RbTaF3 (Pm-3m)

This crystal was modelled from RbVF3 (Pm-3m) by replacing V by Ta.

PBE: plane-wave DFT (GPAW), gave the structure
MACE-MPA-0: machine-learned potential, relaxed for itself

Computing times, on virtual CPUs of a shared server
Method | k-points | One run
PBE (GPAW) | 7×7×7 | 1.9 min on 2 CPUs
r2SCAN (VASP) | 7×7×7 | not given
MACE-MPA-0 | n/a | under 1 s on 1 CPU
One run is the wall time to compute the 10-atom cell from scratch, at fixed geometry with those k-points, plus any analysis of its bands, orbitals and charges, which differs between methods.

A machine-learned potential finds that this structure, once disturbed, distorts and gains at least 26 meV per atom. The density of states is a broadened average over interpolated bands, and can be 20% or more from the value at the Fermi level itself. A review of the runs doubts the band gap, density of states, formation energy and volume per atom from PBE (GPAW) and r2SCAN (VASP), as a missing or small moment may come from starting with too little spin, or none.

data_RbTaF3
_symmetry_space_group_name_H-M 'Pm-3m'
_symmetry_Int_Tables_number 221
_cell_length_a 4.364
_cell_length_b 4.364
_cell_length_c 4.364
_cell_angle_alpha 90
_cell_angle_beta 90
_cell_angle_gamma 90
loop_
_atom_site_label
_atom_site_fract_x
_atom_site_fract_y
_atom_site_fract_z
F1 0 0.5 0.5
Ta1 0.5 0.5 0.5
Rb1 0 0 0

Property | PBE | MACE-MPA-0
Formation energy (eV/atom) | −1.790 | n/a
Volume per atom (Å³) | 16.62 | 15.08
Bulk modulus (GPa) | n/a | 75
Density of states within 0.4 eV of E_F (states/eV per atom) | 1.00 | n/a

It has no band gap in PBE, and the states at the Fermi level are mainly Ta d.

At 0 K, PBE finds almost no stiffness against one strain.